Relaxed structures: SrAu2Al2

One point defect at a time was put into SrAu2Al2: Sr vacancy; Al-on-Au antisite (5-fold site). The perfect cell has 40 atoms. Its lattice was held, and the atoms relaxed.

A neutral Sr vacancy in SrAu2Al2 (P4/nmm), 40-atom cell, relaxed in r2SCAN:
{"group": "I4mm", "cell": {"a": 8.949, "c": 21.206}, "sites": [["Al", "2a", 0, 0, 0.4407], ["Al", "2a", 0, 0, 0.9349], ["Al", "4b", 0, 0.5, 0.4389], ["Al", "8c", 0.2449, 0.2449, 0.0636], ["Al", "8d", 0, 0.243, 0.2474], ["Al", "8d", 0, 0.2521, 0.7501], ["Au", "2a", 0, 0, 0.3171], ["Au", "2a", 0, 0, 0.8128], ["Au", "4b", 0, 0.5, 0.3148], ["Au", "8c", 0.2488, 0.2488, 0.6853], ["Au", "8d", 0, 0.2458, 0.999], ["Au", "8d", 0, 0.2522, 0.5015], ["Sr", "2a", 0, 0, 0.6237], ["Sr", "4b", 0, 0.5, 0.1246], ["Sr", "8c", 0.248, 0.248, 0.3754]]}

A neutral Sr vacancy in SrAu2Al2 (P4/nmm), 40-atom cell, relaxed in PBEsol:
{"group": "I4mm", "cell": {"a": 8.884, "c": 21.1}, "sites": [["Al", "2a", 0, 0, 0.4403], ["Al", "2a", 0, 0, 0.934], ["Al", "4b", 0, 0.5, 0.4382], ["Al", "8c", 0.2449, 0.2449, 0.064], ["Al", "8d", 0, 0.2439, 0.2478], ["Al", "8d", 0, 0.2522, 0.7501], ["Au", "2a", 0, 0, 0.3175], ["Au", "2a", 0, 0, 0.8128], ["Au", "4b", 0, 0.5, 0.3152], ["Au", "8c", 0.249, 0.249, 0.6851], ["Au", "8d", 0, 0.2458, 0.9987], ["Au", "8d", 0, 0.2522, 0.5017], ["Sr", "2a", 0, 0, 0.6237], ["Sr", "4b", 0, 0.5, 0.1247], ["Sr", "8c", 0.2481, 0.2481, 0.3754]]}

A neutral Al-on-Au antisite (5-fold site) in SrAu2Al2 (P4/nmm), 40-atom cell, relaxed in r2SCAN:
{"group": "I4mm", "cell": {"a": 8.949, "c": 21.206}, "sites": [["Al", "2a", 0, 0, 0.3194], ["Al", "2a", 0, 0, 0.4458], ["Al", "2a", 0, 0, 0.9384], ["Al", "4b", 0, 0.5, 0.4353], ["Al", "8c", 0.2497, 0.2497, 0.5625], ["Al", "8d", 0, 0.2477, 0.7495], ["Al", "8d", 0, 0.2507, 0.2491], ["Au", "2a", 0, 0, 0.8158], ["Au", "4b", 0, 0.5, 0.3136], ["Au", "8c", 0.2497, 0.2497, 0.6846], ["Au", "8d", 0, 0.251, 0.9998], ["Au", "8d", 0, 0.2562, 0.5005], ["Sr", "2a", 0, 0, 0.1237], ["Sr", "2a", 0, 0, 0.6234], ["Sr", "4b", 0, 0.5, 0.1254], ["Sr", "8c", 0.2491, 0.2491, 0.8752]]}

A neutral Al-on-Au antisite (5-fold site) in SrAu2Al2 (P4/nmm), 40-atom cell, relaxed in PBEsol:
{"group": "I4mm", "cell": {"a": 8.884, "c": 21.1}, "sites": [["Al", "2a", 0, 0, 0.3204], ["Al", "2a", 0, 0, 0.4459], ["Al", "2a", 0, 0, 0.9378], ["Al", "4b", 0, 0.5, 0.4345], ["Al", "8c", 0.2497, 0.2497, 0.563], ["Al", "8d", 0, 0.2477, 0.7495], ["Al", "8d", 0, 0.25, 0.2491], ["Au", "2a", 0, 0, 0.816], ["Au", "4b", 0, 0.5, 0.3135], ["Au", "8c", 0.2498, 0.2498, 0.6845], ["Au", "8d", 0, 0.251, 0.9997], ["Au", "8d", 0, 0.257, 0.5006], ["Sr", "2a", 0, 0, 0.1234], ["Sr", "2a", 0, 0, 0.6235], ["Sr", "4b", 0, 0.5, 0.1256], ["Sr", "8c", 0.2493, 0.2493, 0.8751]]}
